Relaxed structures from a DFT study of Se on O's site in Y2O3 (Ia-3)

They can include metastable forms and reference structures, such as a clean host or a free molecule. Learned potentials proposed many of the starting structures, and made any amorphous part.

A periodic cell (O95SeY64, charge +6), relaxed in r2SCAN:
160
Lattice="-10.6087 -10.6087 0 -10.6087 0 -10.6087 0 -10.6087 -10.6087" pbc="T T T"
Y -10.601 -10.579 -21.158
O -12.124 -12.021 -20.219
O -14.891 -14.416 -19.844
O -17.29 -16.937 -19.725
Y -12.983 -10.739 -18.664
Y -13.636 -15.918 -18.566
Y -10.534 -7.841 -18.29
Y -15.96 -13.261 -18.235
O -9.067 -9.351 -17.65
O -17.3 -14.847 -17.387
O -11.715 -12.227 -17.411
O -14.556 -11.654 -17.401
O -16.875 -19.731 -17.292
O -14.878 -17.388 -17.284
O -14.434 -14.526 -16.965
Y -9.83 -11.213 -16.995
O -19.705 -17.249 -16.942
O -11.726 -9.531 -16.597
O -7.647 -11.709 -16.522
Y -13.324 -12.96 -15.99
Y -7.844 -8.242 -16.032
Y -13.281 -18.216 -15.905
Y -15.928 -15.891 -15.903
Y -10.659 -15.895 -15.911
Y -18.579 -13.573 -15.887
Y -5.318 -10.587 -15.808
O -14.48 -19.847 -14.851
O -17.418 -17.274 -14.884
Se -11.455 -9.763 -14.904
O -9.701 -9.812 -14.887
O -14.328 -9.252 -14.9
O -12.121 -14.444 -14.804
O -11.749 -11.456 -14.639
O -11.659 -17.367 -14.521
O -16.963 -14.402 -14.519
O -14.771 -12.103 -14.503
O -11.562 -6.868 -14.528
O -14.549 -16.952 -14.407
O -19.856 -14.856 -14.401
O -9.213 -14.666 -14.385
O -6.789 -9.467 -14.412
Y -15.913 -18.525 -13.572
Y -10.685 -13.375 -13.472
Y -18.231 -15.89 -13.265
Y -12.914 -5.264 -13.252
Y -12.958 -15.95 -13.234
Y -13.747 -10.593 -13.152
Y -2.989 -10.604 -13.218
Y -8.177 -10.523 -13.083
Y -10.616 -18.565 -12.898
Y -15.913 -13.288 -12.91
Y -5.292 -13.268 -12.905
Y -10.679 -7.827 -12.755
O -9.541 -12.038 -12.153
O -9.238 -16.929 -12.123
O -14.535 -14.871 -12.076
O -17.284 -11.674 -12.064
O -6.673 -11.637 -12.089
O -11.998 -9.614 -12.132
O -9.239 -6.329 -12.084
O -11.974 -20.187 -12.009
O -11.659 -14.423 -11.951
O -14.894 -9.136 -11.992
O -4.263 -9.1 -11.962
O -6.372 -6.784 -11.977
O -11.658 -3.828 -11.984
O -20.165 -12.102 -11.853
O -6.8 -14.522 -11.659
O -9.127 -9.174 -11.726
O -12.114 -17.294 -11.622
O -17.408 -14.532 -11.623
O -14.428 -12.001 -11.615
O -3.831 -11.991 -11.647
O -12.108 -6.696 -11.636
Y -7.944 -18.186 -10.628
Y -10.605 -15.918 -10.589
Y -5.313 -15.898 -10.607
Y -13.265 -13.618 -10.572
Y -18.527 -12.965 -10.595
Y -7.956 -12.927 -10.594
Y -15.906 -10.621 -10.608
Y -10.641 -10.609 -10.572
Y -5.297 -10.609 -10.577
Y -13.29 -8.309 -10.568
Y -2.665 -8.304 -10.575
Y -7.941 -7.586 -10.576
Y -10.608 -5.302 -10.613
Y -5.295 -5.34 -10.619
Y -13.303 -3.021 -10.645
O -9.126 -14.51 -9.568
O -12.118 -11.975 -9.564
O -17.35 -9.187 -9.63
O -6.819 -9.229 -9.571
O -14.42 -6.684 -9.58
O -9.13 -3.936 -9.563
O -3.828 -6.704 -9.541
O -9.551 -17.37 -9.243
O -14.843 -14.459 -9.233
O -16.967 -12.109 -9.156
O -6.384 -12.105 -9.232
O -9.252 -11.641 -9.163
O -11.661 -9.116 -9.235
O -9.569 -6.791 -9.216
O -12.046 -4.348 -9.181
O -11.978 -14.88 -9.094
O -14.542 -9.564 -9.118
O -3.943 -9.592 -9.091
O -1.091 -9.161 -9.053
O -6.69 -6.337 -9.091
O -9.335 -0.991 -8.671
Y -10.709 -2.821 -8.412
Y -10.626 -13.245 -8.277
Y -5.326 -7.974 -8.282
Y -15.873 -7.9 -8.318
Y -18.03 -10.494 -8.064
Y -8.276 -15.852 -7.954
Y -2.96 -5.355 -7.965
Y -8.308 -5.332 -7.976
Y -12.952 -10.599 -7.922
Y -7.645 -10.596 -7.946
Y -5.188 -2.752 -7.696
Y -10.627 -7.949 -7.592
O -14.698 -11.657 -6.782
O -9.252 -9.541 -6.779
O -1.391 -6.449 -6.765
O -11.996 -6.305 -6.767
O -6.653 -4.215 -6.826
O -9.574 -14.393 -6.67
O -11.715 -12.088 -6.669
O -6.361 -9.119 -6.662
O -4.256 -6.82 -6.666
O -9.599 -3.696 -6.643
O -3.779 -3.956 -6.37
O -6.813 -11.969 -6.338
O -12.128 -9.217 -6.339
O -9.127 -6.614 -6.311
Y -10.586 -15.87 -5.295
Y -13.273 -12.917 -5.276
Y -10.622 -10.6 -5.275
Y -5.335 -10.615 -5.309
Y -7.977 -8.293 -5.286
Y -2.716 -7.523 -5.263
Y -5.267 -5.326 -5.304
Y -7.849 -3.194 -5.343
O -6.788 -6.661 -4.266
O -9.126 -11.969 -4.199
O -1.506 -3.932 -4.248
O -9.566 -9.111 -3.893
O -6.293 -3.842 -3.932
O -4.293 -1.476 -3.908
O -12.005 -11.653 -3.786
O -6.662 -9.56 -3.781
O -3.889 -6.355 -3.832
Y -10.61 -13.236 -2.955
Y -5.333 -7.939 -2.995
Y -8.299 -10.599 -2.611
Y -7.6 -5.3 -2.627
O -3.93 -4.277 -1.519
O -6.344 -6.779 -1.4
O -9.127 -9.22 -0.984

A periodic cell (O47SeY32, charge +6), relaxed in r2SCAN:
80
Lattice="0 0 -10.6087 0 10.6087 0 10.6087 0 0" pbc="T T T"
Y 2.74 3.022 -10.56
Y 7.974 7.548 -10.605
Y 2.71 8.243 -10.585
Y 0.074 10.563 -10.551
Y 7.912 2.344 -10.535
Y 0.042 5.274 -10.546
Y 5.35 10.562 -10.507
O 3.867 1.366 -9.592
O 6.829 3.886 -9.558
O 1.526 6.661 -9.58
O 9.136 9.221 -9.638
O 9.561 1.449 -9.281
O 6.41 6.724 -9.251
O 1.093 3.807 -9.221
O 6.717 1.029 -9.078
O 3.978 4.252 -9.084
O 9.242 6.273 -9.13
O 4.254 9.08 -9.127
O 1.356 9.58 -9.052
Y 10.597 7.834 -8.394
Y 5.341 2.643 -8.271
Y 3.069 0.042 -8.028
Y 7.665 5.232 -7.951
Y 2.353 5.29 -7.97
Y 8.288 10.538 -7.984
Y 0.025 2.693 -7.657
Y 5.434 7.816 -7.736
O 1.492 1.214 -7.01
O 3.993 6.396 -6.813
O 9.51 8.962 -6.808
O 6.55 9.527 -6.791
O 4.313 1.424 -6.67
O 6.396 3.756 -6.663
O 9.236 4.197 -6.746
O 1.052 6.818 -6.683
O 6.86 6.635 -6.375
O 1.509 3.968 -6.317
O 9.386 1.14 -6.204
Y 0.545 10.174 -6.068
O 2.763 9.543 -5.841
Y 2.748 2.352 -5.414
Y 2.746 7.422 -5.358
Y 7.918 8.236 -5.383
Y 7.963 2.954 -5.308
Y 5.385 5.263 -5.301
Y 10.604 5.326 -5.334
Y 5.263 10.601 -5.235
O 6.746 1.295 -4.274
O 3.838 3.934 -4.288
O 9.117 6.748 -4.19
O 9.602 9.738 -4.089
O 0.786 1.016 -4.042
Se 9.658 0.861 -3.95
O 9.698 3.748 -3.919
O 4.342 6.775 -3.941
O 6.401 9.084 -3.913
O 3.837 1.116 -3.793
O 6.759 4.185 -3.839
O 1.415 6.515 -3.793
Y 5.303 2.681 -2.988
Y 10.575 7.803 -2.834
Y 3.069 5.333 -2.642
Y 8.301 5.252 -2.647
Y 7.342 10.534 -2.551
Y 2.479 0.071 -2.434
Y 5.342 7.87 -2.285
Y 0.151 2.893 -2.195
O 9.471 0.819 -2.089
O 1.469 4.37 -1.452
O 6.727 6.287 -1.499
O 1.132 9.137 -1.483
O 6.395 1.448 -1.352
O 4.295 3.812 -1.391
O 4.003 9.561 -1.438
O 9.59 6.716 -1.344
O 1.514 1.435 -1.063
O 9.2 3.818 -1.039
O 3.869 6.682 -1.026
O 6.791 9.167 -0.99
Y 5.337 5.261 -0.005

A periodic cell (O47SeY32, charge +6), relaxed in HSE06:
80
Lattice="0 0 -10.6087 0 10.6087 0 10.6087 0 0" pbc="T T T"
Y 5.257 0.005 -10.569
Y 0.011 5.307 -10.604
Y 5.303 5.321 -10.588
Y 7.936 7.549 -10.605
Y 2.687 8.248 -10.569
Y 0.038 0.03 -10.536
Y 7.953 2.316 -10.547
O 9.111 9.229 -9.659
O 3.806 1.423 -9.599
O 6.796 3.925 -9.581
O 1.474 6.691 -9.557
O 6.674 1.042 -9.151
O 1.064 3.811 -9.215
O 9.189 6.28 -9.172
O 6.327 6.792 -9.21
O 4.213 9.147 -9.203
O 9.541 1.474 -9.079
O 3.915 4.284 -9.116
O 1.254 9.67 -8.723
Y 10.519 7.84 -8.431
Y 5.338 2.703 -8.349
Y 8.225 10.494 -8.08
Y 3.114 0.084 -8.019
Y 7.588 5.324 -8.003
Y 2.362 5.36 -7.983
Y 0.115 2.733 -7.609
Y 5.279 7.933 -7.645
O 9.273 4.27 -6.799
O 3.925 6.378 -6.757
O 9.419 9 -6.819
O 6.6 9.576 -6.779
O 1.518 1.15 -6.66
O 4.405 1.505 -6.687
O 6.334 3.863 -6.695
O 1.021 7.089 -6.606
O 6.791 6.691 -6.35
O 1.552 4.037 -6.344
O 3.689 9.289 -6.298
Y 0.681 9.826 -6.178
O 9.372 1.132 -6.065
Y 2.914 2.462 -5.461
Y 7.946 3.321 -5.356
Y 7.875 8.277 -5.363
Y 0.049 5.423 -5.309
Y 5.307 5.355 -5.289
Y 5.189 10.486 -5.319
Y 2.754 7.553 -5.231
Se 9.372 0.917 -4.38
O 7.726 1.336 -4.176
O 3.855 3.985 -4.215
O 9.155 6.823 -4.214
O 1.505 9.308 -4.234
O 9.281 9.864 -4.068
O 9.665 3.846 -3.953
O 4.314 6.802 -3.884
O 3.899 1.142 -3.842
O 6.714 4.227 -3.818
O 1.403 6.404 -3.768
O 6.402 9.231 -3.848
Y 5.238 2.77 -2.879
Y 0.092 7.928 -2.928
Y 2.993 5.335 -2.608
Y 8.32 5.375 -2.63
Y 2.426 10.524 -2.553
Y 5.311 7.917 -2.266
Y 7.537 10.48 -2.312
Y 10.526 2.79 -2.178
O 1.367 4.284 -1.477
O 6.697 6.328 -1.494
O 3.937 9.54 -1.467
O 9.245 0.999 -1.443
O 6.341 1.439 -1.431
O 4.249 3.842 -1.361
O 9.59 6.807 -1.383
O 1.089 9.135 -1.283
O 1.482 1.417 -1.232
O 9.117 3.924 -1.036
O 3.812 6.7 -1.015
O 6.707 9.159 -0.896
Y 2.648 3.026 -0.009

A periodic cell (O47SeY32, charge +5, net moment 1 μB), relaxed in HSE06:
80
Lattice="0 0 -10.6087 0 10.6087 0 10.6087 0 0" pbc="T T T"
Y 0.016 0.02 -10.558
Y 5.339 0.011 -10.591
Y 0.015 5.312 -10.591
Y 5.321 5.317 -10.598
Y 2.704 8.263 -10.552
Y 7.946 2.315 -10.54
O 3.858 1.434 -9.64
O 6.812 3.935 -9.558
O 9.111 9.231 -9.605
O 1.483 6.694 -9.547
O 1.072 3.815 -9.21
O 9.194 6.289 -9.15
O 6.338 6.811 -9.207
O 4.267 9.161 -9.21
O 6.702 1.044 -9.109
O 9.555 1.467 -9.081
O 3.923 4.291 -9.113
O 1.322 9.634 -8.807
Y 10.52 7.844 -8.432
Y 5.352 2.714 -8.34
Y 3.155 0.109 -8.07
Y 7.608 5.299 -7.959
Y 2.367 5.359 -7.976
Y 8.262 10.514 -8.03
Y 0.086 2.743 -7.619
Y 5.292 7.941 -7.636
O 9.235 4.204 -6.755
O 9.533 9.076 -6.762
O 6.614 9.574 -6.789
O 1.46 1.133 -6.696
O 4.353 1.528 -6.724
O 6.345 3.846 -6.667
O 3.949 6.369 -6.749
O 1.043 7.081 -6.608
O 6.818 6.707 -6.356
O 1.522 4.038 -6.348
O 3.55 9.312 -6.306
Y 0.944 9.686 -6.238
O 9.183 1.221 -5.969
Y 2.877 2.457 -5.474
Y 7.898 8.293 -5.366
Y 5.356 5.342 -5.279
Y 0.008 5.378 -5.306
Y 5.272 10.607 -5.281
Y 7.857 3.12 -5.24
Y 2.797 7.494 -5.197
Se 9.86 0.784 -4.48
O 6.74 1.414 -4.254
O 3.863 3.978 -4.257
O 9.162 6.817 -4.207
O 1.5 9.237 -4.188
O 9.222 9.901 -4.005
O 3.745 1.132 -3.866
O 9.656 3.798 -3.925
O 4.342 6.775 -3.859
O 6.392 9.157 -3.906
O 6.724 4.291 -3.786
O 1.406 6.352 -3.769
Y 5.27 2.701 -2.974
Y 0.106 7.885 -2.916
Y 3.033 5.309 -2.596
Y 8.314 5.375 -2.619
Y 7.476 0.075 -2.541
Y 2.423 10.508 -2.542
Y 5.354 7.943 -2.272
Y 10.515 2.794 -2.146
O 9.226 1.032 -1.455
O 1.375 4.288 -1.463
O 6.715 6.354 -1.474
O 3.962 9.552 -1.463
O 6.333 1.521 -1.359
O 4.263 3.844 -1.371
O 9.595 6.804 -1.36
O 1.084 9.116 -1.271
O 1.468 1.402 -1.212
O 9.115 3.939 -1.01
O 3.831 6.709 -1.006
O 6.797 9.244 -1.021
Y 2.678 3.03 -0.024
Y 7.932 7.598 -0.007

A periodic cell (O47SeY32, charge +4), relaxed in HSE06:
80
Lattice="0 0 -10.6087 0 10.6087 0 10.6087 0 0" pbc="T T T"
Y 0.015 0.013 -10.569
Y 5.324 0.007 -10.599
Y 0.02 5.329 -10.578
Y 5.321 5.322 -10.597
Y 2.694 8.276 -10.564
Y 7.944 2.31 -10.542
O 3.844 1.408 -9.612
O 6.81 3.933 -9.553
O 1.505 6.688 -9.555
O 9.114 9.232 -9.605
O 1.062 3.812 -9.207
O 6.358 6.805 -9.214
O 4.276 9.137 -9.231
O 6.695 1.035 -9.121
O 9.55 1.463 -9.076
O 3.928 4.277 -9.112
O 9.221 6.315 -9.135
O 1.343 9.616 -8.944
Y 10.58 7.874 -8.398
Y 5.346 2.697 -8.334
Y 3.113 0.041 -8.033
Y 2.354 5.349 -7.966
Y 7.623 5.301 -7.957
Y 8.254 10.51 -8.039
Y 0.08 2.72 -7.604
Y 5.295 7.946 -7.632
O 1.509 1.128 -6.753
O 3.953 6.353 -6.772
O 9.487 9.018 -6.794
O 6.639 9.573 -6.792
O 4.351 1.515 -6.725
O 6.355 3.835 -6.663
O 9.23 4.185 -6.75
O 1.042 6.955 -6.637
O 6.817 6.704 -6.351
O 1.523 4.002 -6.344
O 3.709 9.268 -6.339
O 9.347 1.174 -5.978
Y 0.593 9.974 -5.962
Y 2.877 2.442 -5.474
Y 7.9 8.29 -5.354
Y 5.349 5.346 -5.287
Y 0.015 5.358 -5.3
Y 2.759 7.541 -5.264
Y 5.276 10.597 -5.298
Y 7.872 3.081 -5.231
Se 9.73 0.938 -4.262
O 6.669 1.421 -4.272
O 3.861 3.979 -4.264
O 9.154 6.804 -4.212
O 1.563 9.221 -4.204
O 9.352 9.834 -4.011
O 3.73 1.131 -3.867
O 9.659 3.823 -3.901
O 4.319 6.797 -3.892
O 6.407 9.159 -3.905
O 6.728 4.283 -3.795
O 1.405 6.361 -3.783
Y 5.262 2.699 -2.981
Y 0.098 7.902 -2.94
Y 7.493 0.087 -2.58
Y 3.027 5.325 -2.613
Y 8.315 5.373 -2.622
Y 2.4 10.524 -2.556
Y 5.343 7.95 -2.288
Y 10.529 2.807 -2.126
O 1.38 4.3 -1.453
O 6.71 6.361 -1.483
O 3.95 9.566 -1.481
O 9.225 1.038 -1.423
O 6.336 1.517 -1.37
O 4.259 3.847 -1.37
O 9.6 6.81 -1.365
O 1.079 9.12 -1.309
O 1.476 1.415 -1.195
O 9.117 3.948 -0.994
O 3.836 6.713 -1.023
O 6.8 9.252 -1.04
Y 2.683 3.023 -0.007
Y 7.943 7.607 -0.008

A periodic cell (O47SeY32, charge +3, net moment 1 μB), relaxed in HSE06:
80
Lattice="0 0 -10.6087 0 10.6087 0 10.6087 0 0" pbc="T T T"
Y 7.917 2.275 -10.56
Y 0.011 5.347 -10.571
Y 7.945 7.615 -10.601
Y 2.676 8.288 -10.579
Y 0.002 10.558 -10.573
Y 5.32 10.598 -10.602
O 3.805 1.371 -9.57
O 6.8 3.918 -9.56
O 1.478 6.713 -9.58
O 9.112 9.223 -9.564
O 1.051 3.803 -9.26
O 9.579 1.471 -9.175
O 3.942 4.257 -9.153
O 6.356 6.792 -9.232
O 4.254 9.135 -9.21
O 6.692 1.02 -9.116
O 9.23 6.34 -9.105
O 1.369 9.592 -9.059
Y 5.315 2.655 -8.362
Y 10.606 7.931 -8.342
Y 7.612 5.308 -7.969
Y 2.393 5.37 -8.026
Y 3.02 10.588 -7.953
Y 8.268 10.552 -7.991
Y 0.044 2.694 -7.634
Y 5.318 7.961 -7.621
O 3.953 6.379 -6.781
O 6.679 9.557 -6.764
O 4.341 1.476 -6.736
O 6.288 3.819 -6.697
O 9.23 4.216 -6.748
O 1.056 6.866 -6.683
O 9.485 9.002 -6.726
O 1.391 1.079 -6.549
O 1.652 4.042 -6.492
O 6.805 6.671 -6.36
O 9.117 1.296 -6.286
O 3.81 9.235 -6.345
Y 2.916 2.473 -5.492
Y 7.773 2.98 -5.373
Y 0.076 5.406 -5.41
Y 10.596 10.243 -5.434
Y 5.327 5.365 -5.286
Y 2.704 7.613 -5.295
Y 7.901 8.24 -5.274
Y 5.289 10.567 -5.29
Se 0.099 2.358 -4.71
O 6.733 1.372 -4.263
O 3.883 3.977 -4.249
O 9.134 6.588 -4.249
O 1.513 9.257 -4.212
O 3.768 1.125 -3.86
O 9.639 3.551 -3.869
O 4.272 6.813 -3.907
O 6.346 9.117 -3.908
O 6.754 4.233 -3.828
O 1.385 6.339 -3.838
O 9.252 9.496 -3.836
Y 5.293 2.654 -2.974
Y 0.01 7.907 -2.952
Y 7.622 10.602 -2.652
Y 3.007 5.319 -2.636
Y 8.263 5.34 -2.593
Y 2.398 10.51 -2.574
Y 5.321 7.949 -2.289
Y 10.557 2.68 -1.941
O 1.378 4.282 -1.452
O 6.699 6.344 -1.503
O 3.945 9.556 -1.483
O 9.215 1.018 -1.409
O 6.346 1.477 -1.378
O 4.267 3.827 -1.385
O 9.549 6.79 -1.365
O 1.072 9.088 -1.345
O 1.505 1.357 -1.131
O 9.088 3.942 -0.993
O 3.827 6.692 -1.029
O 6.803 9.229 -1.046
Y 2.696 3.006 -0.001
Y 5.316 5.308 -0.004

A periodic cell (O47SeY32, charge +2), relaxed in HSE06:
80
Lattice="0 0 -10.6087 0 10.6087 0 10.6087 0 0" pbc="T T T"
Y 7.912 2.272 -10.561
Y 2.699 3.01 -10.579
Y 7.953 7.606 -10.597
Y 2.67 8.285 -10.589
Y 10.604 10.552 -10.572
Y 0.015 5.361 -10.544
O 3.809 1.37 -9.557
O 1.487 6.716 -9.559
O 9.138 9.197 -9.582
O 6.801 3.913 -9.542
O 9.591 1.481 -9.241
O 1.037 3.794 -9.246
O 6.364 6.776 -9.227
O 4.255 9.116 -9.222
O 6.667 1.023 -9.141
O 3.952 4.256 -9.133
O 9.235 6.345 -9.083
O 1.377 9.578 -9.073
Y 5.329 2.649 -8.339
Y 0.001 7.939 -8.311
Y 2.38 5.354 -8.004
Y 8.231 10.548 -8.007
Y 7.629 5.29 -7.949
Y 3.015 10.584 -7.946
Y 0.015 2.632 -7.596
Y 5.311 7.94 -7.622
O 3.953 6.361 -6.768
O 6.66 9.525 -6.772
O 4.352 1.462 -6.731
O 6.338 3.789 -6.676
O 9.256 4.213 -6.723
O 1.065 6.837 -6.67
O 9.49 9.012 -6.712
O 1.42 1.052 -6.61
O 8.998 1.266 -6.476
O 1.641 4.011 -6.494
O 6.811 6.658 -6.36
O 3.815 9.224 -6.348
Y 2.91 2.473 -5.495
Y 10.492 10.398 -5.45
Y 7.88 2.907 -5.375
Y 0.09 5.366 -5.375
Y 5.357 5.341 -5.277
Y 2.692 7.627 -5.291
Y 7.909 8.238 -5.283
Y 5.299 10.561 -5.293
Se 0.261 2.406 -4.479
O 6.751 1.35 -4.251
O 3.898 3.97 -4.256
O 9.142 6.6 -4.253
O 1.469 9.309 -4.247
O 3.793 1.113 -3.864
O 4.275 6.804 -3.906
O 6.343 9.101 -3.907
O 9.68 3.639 -3.802
O 6.776 4.215 -3.821
O 1.396 6.362 -3.823
O 9.219 9.514 -3.839
Y 5.314 2.653 -2.983
Y 0.004 7.939 -2.98
Y 3.008 5.307 -2.636
Y 8.287 5.327 -2.598
Y 2.377 10.533 -2.592
Y 7.616 10.596 -2.643
Y 5.32 7.939 -2.29
Y 10.565 2.702 -1.85
O 6.703 6.335 -1.503
O 3.929 9.554 -1.503
O 9.205 1.015 -1.414
O 6.334 1.472 -1.379
O 4.274 3.817 -1.38
O 1.396 4.312 -1.406
O 9.561 6.802 -1.368
O 1.075 9.092 -1.364
O 1.52 1.357 -1.091
O 3.831 6.683 -1.027
O 6.792 9.218 -1.034
O 9.068 3.972 -0.945
Y 5.326 5.299 0.001
Y 5.3 10.597 -0.001

A periodic cell (O47SeY32), relaxed in HSE06:
80
Lattice="0 0 -10.6087 0 10.6087 0 10.6087 0 0" pbc="T T T"
Y 7.898 2.291 -10.561
Y 2.652 3.015 -10.575
Y 5.299 5.308 -10.599
Y 7.935 7.621 -10.591
Y 10.606 10.601 -10.588
Y 10.597 5.381 -10.545
O 3.828 1.376 -9.59
O 1.491 6.708 -9.56
O 9.122 9.224 -9.58
O 6.773 3.922 -9.529
O 4.28 9.079 -9.267
O 9.554 1.497 -9.229
O 1.014 3.826 -9.225
O 6.354 6.765 -9.211
O 6.668 1.024 -9.139
O 3.923 4.254 -9.1
O 9.216 6.362 -9.077
O 1.389 9.537 -9.129
Y 5.335 2.651 -8.327
Y 0.002 7.933 -8.316
Y 2.311 5.332 -7.965
Y 3.046 10.565 -8.001
Y 8.26 10.587 -7.986
Y 7.628 5.276 -7.921
Y 0.022 2.617 -7.59
Y 5.307 7.928 -7.615
O 1.438 0.998 -6.928
O 4.385 1.407 -6.764
O 3.939 6.332 -6.785
O 9.489 9.024 -6.758
O 6.672 9.527 -6.804
O 6.369 3.778 -6.653
O 9.258 4.222 -6.727
O 1.04 6.803 -6.659
O 9.087 1.299 -6.414
O 1.579 3.952 -6.429
O 3.821 9.196 -6.356
O 6.804 6.659 -6.349
Y 2.903 2.409 -5.527
Y 0.005 10.4 -5.522
Y 5.347 5.305 -5.285
Y 2.672 7.581 -5.297
Y 7.946 8.267 -5.306
Y 5.327 10.563 -5.301
Y 8.012 2.962 -5.24
Y 0.036 5.234 -5.231
O 3.869 3.936 -4.287
O 9.139 6.691 -4.261
O 1.51 9.227 -4.275
O 6.804 1.357 -4.243
Se 0.784 1.868 -4.124
O 3.93 1.05 -3.873
O 4.273 6.783 -3.91
O 6.365 9.092 -3.917
O 9.247 9.543 -3.878
O 9.459 3.926 -3.765
O 6.671 4.258 -3.787
O 1.396 6.342 -3.792
Y 5.312 2.64 -2.998
Y 0.005 7.961 -3.007
Y 7.653 10.607 -2.663
Y 2.318 0.004 -2.649
Y 3 5.279 -2.644
Y 8.263 5.365 -2.633
Y 5.297 7.955 -2.301
Y 10.467 2.816 -1.943
O 6.646 6.379 -1.462
O 3.916 9.575 -1.515
O 9.177 1.061 -1.403
O 6.335 1.48 -1.384
O 4.252 3.803 -1.376
O 1.371 4.351 -1.386
O 9.55 6.85 -1.36
O 1.053 9.143 -1.397
O 6.799 9.235 -1.052
O 1.463 1.411 -1.009
O 3.801 6.677 -1.043
O 9 4.039 -0.891
Y 2.646 8.301 -0.022
Y 5.301 10.604 -0.031

A periodic cell (O47SeY32, charge -1, net moment 1 μB), relaxed in HSE06:
80
Lattice="0 0 -10.6087 0 10.6087 0 10.6087 0 0" pbc="T T T"
Y 10.607 0 -10.581
Y 2.648 3.025 -10.594
Y 7.94 7.629 -10.594
Y 7.877 2.297 -10.54
Y 0.001 5.378 -10.537
O 3.81 1.393 -9.59
O 9.122 9.227 -9.576
O 6.755 3.935 -9.527
O 1.503 6.694 -9.549
O 4.276 9.089 -9.267
O 9.54 1.498 -9.225
O 1.015 3.814 -9.224
O 3.911 4.32 -9.227
O 6.363 6.78 -9.226
O 6.654 1.031 -9.124
O 9.226 6.368 -9.079
O 1.389 9.531 -9.131
Y 5.25 2.727 -8.275
Y 0.021 7.925 -8.304
Y 3.048 10.572 -7.995
Y 8.25 10.593 -7.984
Y 2.363 5.258 -7.914
Y 7.637 5.277 -7.926
Y 0.017 2.626 -7.587
Y 5.312 7.936 -7.62
O 1.434 1.004 -6.939
O 4.423 1.322 -6.773
O 3.929 6.404 -6.805
O 6.684 9.517 -6.795
O 6.454 3.766 -6.668
O 9.252 4.234 -6.728
O 9.497 9.027 -6.748
O 1.039 6.802 -6.649
O 9.092 1.3 -6.41
O 1.465 3.962 -6.397
O 6.793 6.648 -6.364
O 3.819 9.199 -6.352
Y 2.956 2.478 -5.615
Y 0 10.422 -5.509
Y 5.279 5.236 -5.368
Y 2.669 7.597 -5.302
Y 7.936 8.255 -5.307
Y 5.32 10.56 -5.294
Y 8.008 2.963 -5.246
Y 0.027 5.243 -5.235
O 9.128 6.699 -4.251
O 1.504 9.238 -4.268
O 6.815 1.353 -4.236
O 3.85 3.93 -4.229
Se 0.829 1.895 -4.125
O 3.949 1.041 -3.868
O 4.26 6.776 -3.93
O 6.375 9.085 -3.912
O 9.242 9.549 -3.872
O 9.455 3.922 -3.765
O 6.66 4.249 -3.808
O 1.385 6.357 -3.788
Y 5.304 2.64 -3
Y 0.002 7.967 -3.002
Y 2.329 0.011 -2.65
Y 2.994 5.282 -2.656
Y 7.646 10.608 -2.657
Y 8.25 5.364 -2.647
Y 5.292 7.953 -2.319
Y 10.453 2.809 -1.959
O 6.654 6.399 -1.482
O 3.918 9.575 -1.51
O 9.168 1.06 -1.399
O 6.331 1.486 -1.376
O 4.254 3.807 -1.394
O 1.359 4.349 -1.394
O 9.552 6.848 -1.359
O 1.05 9.142 -1.39
O 3.804 6.689 -1.063
O 1.453 1.406 -1.014
O 6.794 9.242 -1.047
O 8.993 4.038 -0.892
Y 5.298 0.012 -0.014
Y 5.305 5.314 -0.016
Y 2.646 8.292 -0.015

A periodic cell (O47SeY32, charge -2), relaxed in HSE06:
80
Lattice="0 0 -10.6087 0 10.6087 0 10.6087 0 0" pbc="T T T"
Y 0.01 0.002 -10.568
Y 2.66 3.034 -10.591
Y 7.956 7.633 -10.594
Y 7.872 2.297 -10.517
Y 0.025 5.377 -10.52
O 3.823 1.405 -9.594
O 1.511 6.702 -9.561
O 9.139 9.223 -9.569
O 6.758 3.946 -9.525
O 3.909 4.372 -9.302
O 4.286 9.101 -9.261
O 9.549 1.497 -9.216
O 1.021 3.805 -9.213
O 6.378 6.795 -9.234
O 6.676 1.002 -9.125
O 9.241 6.371 -9.076
O 1.402 9.533 -9.124
Y 0.05 7.911 -8.293
Y 5.192 2.795 -8.226
Y 3.065 10.59 -7.987
Y 8.261 10.591 -7.978
Y 2.435 5.184 -7.853
Y 7.65 5.278 -7.924
Y 0.027 2.629 -7.572
Y 5.323 7.947 -7.62
O 1.431 0.988 -6.937
O 4.451 1.295 -6.765
O 3.932 6.465 -6.81
O 6.701 9.516 -6.784
O 6.519 3.754 -6.671
O 9.26 4.245 -6.727
O 9.514 9.024 -6.735
O 1.046 6.804 -6.629
O 9.104 1.297 -6.402
O 1.408 3.958 -6.356
O 6.798 6.647 -6.379
O 3.824 9.214 -6.34
Y 2.976 2.511 -5.643
Y 0.013 10.433 -5.494
Y 5.235 5.182 -5.426
Y 2.679 7.606 -5.299
Y 7.937 8.247 -5.306
Y 5.327 10.562 -5.285
Y 8.023 2.964 -5.239
Y 0.027 5.256 -5.232
O 1.511 9.239 -4.254
O 6.834 1.348 -4.23
O 3.847 3.918 -4.185
O 9.124 6.703 -4.238
Se 0.865 1.888 -4.115
O 4.251 6.776 -3.929
O 6.389 9.081 -3.907
O 9.248 9.545 -3.863
O 3.98 1.018 -3.836
O 9.47 3.927 -3.757
O 6.671 4.234 -3.81
O 1.385 6.364 -3.774
Y 5.312 2.64 -2.997
Y 0.009 7.967 -2.992
Y 7.657 0 -2.65
Y 3.003 5.282 -2.654
Y 2.342 0.013 -2.644
Y 8.251 5.359 -2.647
Y 5.296 7.953 -2.326
Y 10.457 2.806 -1.956
O 6.67 6.414 -1.494
O 3.929 9.572 -1.501
O 9.174 1.057 -1.385
O 6.346 1.488 -1.369
O 4.273 3.807 -1.397
O 1.365 4.347 -1.389
O 9.564 6.844 -1.354
O 1.059 9.141 -1.38
O 3.819 6.697 -1.07
O 1.459 1.404 -1
O 6.807 9.244 -1.045
O 8.998 4.036 -0.886
Y 5.312 0.021 0
Y 5.324 5.318 -0.03
Y 2.661 8.288 -0.003
